Relaxed structures: B3AlN4

Films of B3AlN4 with (11-20) faces were cut to different thicknesses. Each has the bulk's composition, and bare surfaces. Indices refer to the conventional cell of the ordered crystal (P3m1). The in-plane lattice was held at the bulk's, and all atoms relaxed.

The (11-20) surface of B3AlN4 (P3m1), 4.0 Å film, relaxed in PBEsol (VASP):
24
Lattice="8.9319 0 0 0 4.6582 0 0 0 15.6894" pbc="T T F"
N 3.117 3.937 6.266
Al 2.216 2.37 6.355
N 0.423 2.374 6.563
N 5.16 2.423 6.608
N 7.272 3.808 6.614
B 4.463 3.727 6.695
B 6.57 2.524 6.773
B 8.682 3.659 6.777
N 0.392 0.009 7.845
N 5.08 0.029 7.845
B 6.681 0.013 7.845
N 7.21 1.532 7.845
B 8.823 1.547 7.845
N 3.018 1.611 7.845
B 4.56 1.566 7.845
Al 2.309 4.607 7.845
B 6.57 2.524 8.916
B 8.682 3.659 8.912
B 4.463 3.727 8.994
N 0.423 2.374 9.126
N 5.16 2.423 9.081
N 7.272 3.808 9.076
Al 2.216 2.37 9.334
N 3.117 3.937 9.424

The (11-20) surface of B3AlN4 (P3m1), 5.4 Å film, relaxed in PBEsol (VASP):
32
Lattice="8.9319 0 0 0 4.6582 0 0 0 17.0341" pbc="T T F"
N 3.08 3.923 6.079
Al 2.238 2.351 6.205
N 0.48 2.436 6.409
N 5.122 2.524 6.588
N 7.286 3.708 6.566
B 4.425 3.789 6.553
B 6.562 2.508 6.706
B 8.726 3.662 6.725
B 6.558 0.18 7.004
B 8.735 1.313 6.964
N 7.297 1.371 7.103
N 5.126 0.201 7.202
B 4.439 1.468 7.249
N 0.515 0.104 7.269
Al 2.305 4.579 7.649
N 3.028 1.595 7.7
N 3.028 3.925 9.334
Al 2.305 2.25 9.385
N 0.515 2.433 9.765
N 5.126 2.53 9.832
B 4.439 3.797 9.786
N 7.297 3.7 9.931
B 6.558 2.509 10.03
B 8.735 3.642 10.07
B 6.562 0.179 10.328
B 8.726 1.333 10.309
N 5.122 0.195 10.446
N 7.286 1.379 10.468
B 4.425 1.459 10.481
N 0.48 0.107 10.625
Al 2.238 0.022 10.829
N 3.08 1.594 10.955

The (11-20) surface of B3AlN4 (P3m1), 6.7 Å film, relaxed in PBEsol (VASP):
40
Lattice="8.9319 0 0 0 4.6582 0 0 0 18.3788" pbc="T T F"
N 3.17 3.913 6.142
Al 2.239 2.37 6.248
N 0.474 2.432 6.668
N 5.185 2.427 6.702
B 4.478 3.723 6.723
N 7.28 3.792 6.735
B 6.58 2.516 6.894
B 8.683 3.692 6.89
Al 2.281 4.594 7.639
N 3.014 1.574 7.684
N 5.068 0.016 7.838
B 4.544 1.548 7.819
N 0.383 0.04 7.859
B 6.661 0.005 7.863
N 7.203 1.526 7.872
B 8.804 1.564 7.854
N 0.337 2.327 9.189
Al 2.236 2.27 9.189
N 5.048 2.307 9.189
B 6.64 2.326 9.189
N 2.985 3.913 9.189
B 4.515 3.874 9.189
N 7.172 3.902 9.189
B 8.779 3.885 9.189
N 0.383 0.04 10.52
N 5.068 0.016 10.541
B 6.661 0.005 10.515
N 7.203 1.526 10.507
B 8.804 1.564 10.525
B 4.544 1.548 10.56
N 3.014 1.574 10.695
Al 2.281 4.594 10.74
B 6.58 2.516 11.485
B 8.683 3.692 11.489
N 7.28 3.792 11.644
N 0.474 2.432 11.711
N 5.185 2.427 11.677
B 4.478 3.723 11.656
Al 2.239 2.37 12.131
N 3.17 3.913 12.237
